Relaxed structures: Ta2NbC3

The Nb and Ta atoms of Ta2NbC3 were arranged in different patterns on the sites that they share. All patterns used one cell of 12 atoms with 6 of these sites, and the atoms and the lattice relaxed.

Ta2NbC3 (Cmmm), relaxed in PBEsol (VASP):
{"group": "Cmmm", "cell": {"a": 4.439, "b": 13.368, "c": 4.44}, "sites": [["C", "2a", 0, 0, 0], ["C", "2c", 0, 0.5, 0.5], ["C", "4i", 0, 0.3338, 0], ["C", "4j", 0, 0.165, 0.5], ["Nb", "4j", 0, 0.3313, 0.5], ["Ta", "2b", 0, 0.5, 0], ["Ta", "2d", 0, 0, 0.5], ["Ta", "4i", 0, 0.1678, 0]]}

Ta2NbC3 (I4/mmm), relaxed in r2SCAN (VASP):
{"group": "I4/mmm", "cell": {"a": 3.158, "c": 13.459}, "sites": [["C", "2b", 0, 0, 0.5], ["C", "4e", 0, 0, 0.1687], ["Nb", "2a", 0, 0, 0], ["Ta", "4e", 0, 0, 0.3364]]}
